Relaxed structures: C8H12N4

Hydrostatic pressure was applied to C8H12N4. The atoms and the lattice relaxed at each pressure.

C8H12N4 (P-1), relaxed in rVV10:
{"group": "P-1", "cell": {"a": 5.221, "b": 6.036, "c": 7.454, "alpha": 79.87, "beta": 84.28, "gamma": 72.92}, "sites": [["C", "2i", 0.0719, 0.2706, 0.8681], ["C", "2i", 0.1225, 0.6567, 0.2885], ["C", "2i", 0.2275, 0.8631, 0.3117], ["C", "2i", 0.3499, 0.4538, 0.2517], ["H", "2i", 0.0394, 0.7632, 0.0022], ["H", "2i", 0.0557, 0.0106, 0.34], ["H", "2i", 0.167, 0.4082, 0.8743], ["H", "2i", 0.226, 0.1092, 0.8438], ["H", "2i", 0.3327, 0.9177, 0.1847], ["H", "2i", 0.3649, 0.8161, 0.4232], ["N", "2i", 0.0388, 0.3977, 0.5401], ["N", "2i", 0.4667, 0.7, 0.7816]]}

C8H12N4 (P-1), relaxed in HSE06+D3(BJ):
{"group": "P-1", "cell": {"a": 5.318, "b": 6.122, "c": 7.541, "alpha": 79.12, "beta": 82.83, "gamma": 72.27}, "sites": [["C", "2i", 0.0671, 0.2747, 0.8605], ["C", "2i", 0.1203, 0.6524, 0.2916], ["C", "2i", 0.2239, 0.8527, 0.3113], ["C", "2i", 0.344, 0.4519, 0.2535], ["H", "2i", 0.0424, 0.7609, 0.0108], ["H", "2i", 0.0558, 0.9993, 0.3391], ["H", "2i", 0.1579, 0.4099, 0.8663], ["H", "2i", 0.2205, 0.1171, 0.835], ["H", "2i", 0.3297, 0.9048, 0.1853], ["H", "2i", 0.3558, 0.8054, 0.4205], ["N", "2i", 0.0367, 0.4003, 0.5394], ["N", "2i", 0.4769, 0.6977, 0.7826]]}

C8H12N4 (P-1), at 0.5 GPa, relaxed in r2SCAN+D3(BJ):
{"group": "P-1", "cell": {"a": 5.175, "b": 5.971, "c": 7.285, "alpha": 80.43, "beta": 84.89, "gamma": 73.71}, "sites": [["C", "2i", 0.0758, 0.2693, 0.8697], ["C", "2i", 0.1214, 0.6573, 0.2878], ["C", "2i", 0.2312, 0.8633, 0.3105], ["C", "2i", 0.3453, 0.4547, 0.2485], ["H", "2i", 0.0331, 0.7652, 0.9986], ["H", "2i", 0.0622, 0.011, 0.3396], ["H", "2i", 0.1745, 0.4059, 0.8766], ["H", "2i", 0.226, 0.1082, 0.8428], ["H", "2i", 0.3341, 0.9164, 0.1808], ["H", "2i", 0.3706, 0.8176, 0.4227], ["N", "2i", 0.0361, 0.3974, 0.5388], ["N", "2i", 0.474, 0.6984, 0.7864]]}

C8H12N4 (P-1), at 0.5 GPa, relaxed in rVV10:
{"group": "P-1", "cell": {"a": 5.136, "b": 5.962, "c": 7.333, "alpha": 80.48, "beta": 85.41, "gamma": 73.52}, "sites": [["C", "2i", 0.0757, 0.2675, 0.8723], ["C", "2i", 0.1224, 0.6594, 0.2879], ["C", "2i", 0.2304, 0.8681, 0.3132], ["C", "2i", 0.3515, 0.4555, 0.2509], ["H", "2i", 0.0366, 0.765, 0.9972], ["H", "2i", 0.0574, 0.0166, 0.3414], ["H", "2i", 0.1752, 0.4054, 0.8795], ["H", "2i", 0.229, 0.1039, 0.8484], ["H", "2i", 0.3354, 0.9232, 0.1852], ["H", "2i", 0.3711, 0.8217, 0.4269], ["N", "2i", 0.0392, 0.3966, 0.5399], ["N", "2i", 0.4636, 0.6989, 0.7825]]}

C8H12N4 (P-1), at 0.5 GPa, relaxed in HSE06+D3(BJ):
{"group": "P-1", "cell": {"a": 5.213, "b": 6.012, "c": 7.355, "alpha": 80.06, "beta": 84.31, "gamma": 73.11}, "sites": [["C", "2i", 0.0726, 0.2706, 0.8657], ["C", "2i", 0.1204, 0.656, 0.2906], ["C", "2i", 0.2285, 0.8593, 0.3127], ["C", "2i", 0.3451, 0.4538, 0.2513], ["H", "2i", 0.0372, 0.7635, 0.0037], ["H", "2i", 0.06, 0.0075, 0.341], ["H", "2i", 0.169, 0.4065, 0.8726], ["H", "2i", 0.2244, 0.1099, 0.8401], ["H", "2i", 0.3333, 0.9118, 0.1846], ["H", "2i", 0.3653, 0.8125, 0.4244], ["N", "2i", 0.0359, 0.3985, 0.5385], ["N", "2i", 0.474, 0.6965, 0.7857]]}

C8H12N4 (P-1), at 1 GPa, relaxed in r2SCAN+D3(BJ):
{"group": "P-1", "cell": {"a": 5.094, "b": 5.904, "c": 7.21, "alpha": 80.89, "beta": 85.87, "gamma": 73.95}, "sites": [["C", "2i", 0.079, 0.2673, 0.873], ["C", "2i", 0.1212, 0.6592, 0.2878], ["C", "2i", 0.232, 0.8681, 0.3121], ["C", "2i", 0.3484, 0.4552, 0.2494], ["H", "2i", 0.0316, 0.7659, 0.9953], ["H", "2i", 0.0603, 0.0168, 0.3402], ["H", "2i", 0.1804, 0.4047, 0.8809], ["H", "2i", 0.2296, 0.1039, 0.8472], ["H", "2i", 0.3349, 0.9214, 0.182], ["H", "2i", 0.3744, 0.8233, 0.4261], ["N", "2i", 0.0375, 0.3966, 0.5391], ["N", "2i", 0.4681, 0.6988, 0.7848]]}

C8H12N4 (P-1), at 1 GPa, relaxed in rVV10:
{"group": "P-1", "cell": {"a": 5.064, "b": 5.905, "c": 7.258, "alpha": 80.93, "beta": 86.34, "gamma": 73.78}, "sites": [["C", "2i", 0.0794, 0.2656, 0.8755], ["C", "2i", 0.1217, 0.6612, 0.2877], ["C", "2i", 0.231, 0.8722, 0.3147], ["C", "2i", 0.3533, 0.4563, 0.2513], ["H", "2i", 0.0345, 0.7653, 0.9938], ["H", "2i", 0.0558, 0.0215, 0.342], ["H", "2i", 0.1819, 0.4039, 0.8837], ["H", "2i", 0.2327, 0.0998, 0.8527], ["H", "2i", 0.336, 0.9274, 0.1862], ["H", "2i", 0.3744, 0.8265, 0.4301], ["N", "2i", 0.0406, 0.3959, 0.5402], ["N", "2i", 0.4598, 0.699, 0.7819]]}

C8H12N4 (P-1), at 1 GPa, relaxed in HSE06+D3(BJ):
{"group": "P-1", "cell": {"a": 5.127, "b": 5.937, "c": 7.272, "alpha": 80.39, "beta": 85.21, "gamma": 73.46}, "sites": [["C", "2i", 0.0756, 0.2682, 0.8696], ["C", "2i", 0.1204, 0.6583, 0.2899], ["C", "2i", 0.2299, 0.8645, 0.3134], ["C", "2i", 0.348, 0.4546, 0.2516], ["H", "2i", 0.0358, 0.7649, 0.9994], ["H", "2i", 0.0591, 0.0137, 0.3412], ["H", "2i", 0.1751, 0.405, 0.8772], ["H", "2i", 0.2278, 0.1051, 0.8452], ["H", "2i", 0.3347, 0.9178, 0.1847], ["H", "2i", 0.3698, 0.8184, 0.4269], ["N", "2i", 0.0372, 0.3975, 0.5389], ["N", "2i", 0.4687, 0.6968, 0.7844]]}

C8H12N4 (P-1), at 2 GPa, relaxed in r2SCAN+D3(BJ) (doubtful):
{"group": "P-1", "cell": {"a": 4.986, "b": 5.815, "c": 7.059, "alpha": 81.68, "beta": 87.13, "gamma": 74.63}, "sites": [["C", "2i", 0.0811, 0.2639, 0.8779], ["C", "2i", 0.1232, 0.6628, 0.2878], ["C", "2i", 0.2373, 0.875, 0.3145], ["C", "2i", 0.3531, 0.4575, 0.2492], ["H", "2i", 0.0316, 0.767, 0.9891], ["H", "2i", 0.0636, 0.0248, 0.3426], ["H", "2i", 0.1881, 0.4016, 0.8869], ["H", "2i", 0.2309, 0.0973, 0.8529], ["H", "2i", 0.3397, 0.9285, 0.1827], ["H", "2i", 0.3842, 0.8317, 0.4312], ["N", "2i", 0.0373, 0.3949, 0.5383], ["N", "2i", 0.4608, 0.6971, 0.7855]]}

C8H12N4 (P-1), at 2 GPa, relaxed in rVV10:
{"group": "P-1", "cell": {"a": 4.971, "b": 5.823, "c": 7.108, "alpha": 81.74, "beta": 87.47, "gamma": 74.47}, "sites": [["C", "2i", 0.0812, 0.2622, 0.8797], ["C", "2i", 0.1241, 0.6645, 0.2877], ["C", "2i", 0.2376, 0.8781, 0.3166], ["C", "2i", 0.3573, 0.4583, 0.2508], ["H", "2i", 0.0342, 0.7667, 0.9882], ["H", "2i", 0.0616, 0.0289, 0.3442], ["H", "2i", 0.1891, 0.4006, 0.8889], ["H", "2i", 0.233, 0.0936, 0.8571], ["H", "2i", 0.342, 0.933, 0.1861], ["H", "2i", 0.3855, 0.8337, 0.4342], ["N", "2i", 0.0393, 0.3941, 0.539], ["N", "2i", 0.4533, 0.6972, 0.7829]]}

C8H12N4 (P-1), at 2 GPa, relaxed in HSE06+D3(BJ):
{"group": "P-1", "cell": {"a": 4.997, "b": 5.838, "c": 7.106, "alpha": 81.36, "beta": 86.9, "gamma": 74.19}, "sites": [["C", "2i", 0.0804, 0.2647, 0.8754], ["C", "2i", 0.1212, 0.6617, 0.2896], ["C", "2i", 0.2347, 0.8714, 0.3159], ["C", "2i", 0.352, 0.4563, 0.2513], ["H", "2i", 0.0332, 0.766, 0.9927], ["H", "2i", 0.0614, 0.0218, 0.3436], ["H", "2i", 0.1862, 0.4018, 0.8848], ["H", "2i", 0.2318, 0.0981, 0.8519], ["H", "2i", 0.3383, 0.9251, 0.1853], ["H", "2i", 0.3806, 0.8267, 0.4321], ["N", "2i", 0.0375, 0.3959, 0.5384], ["N", "2i", 0.4618, 0.6961, 0.785]]}
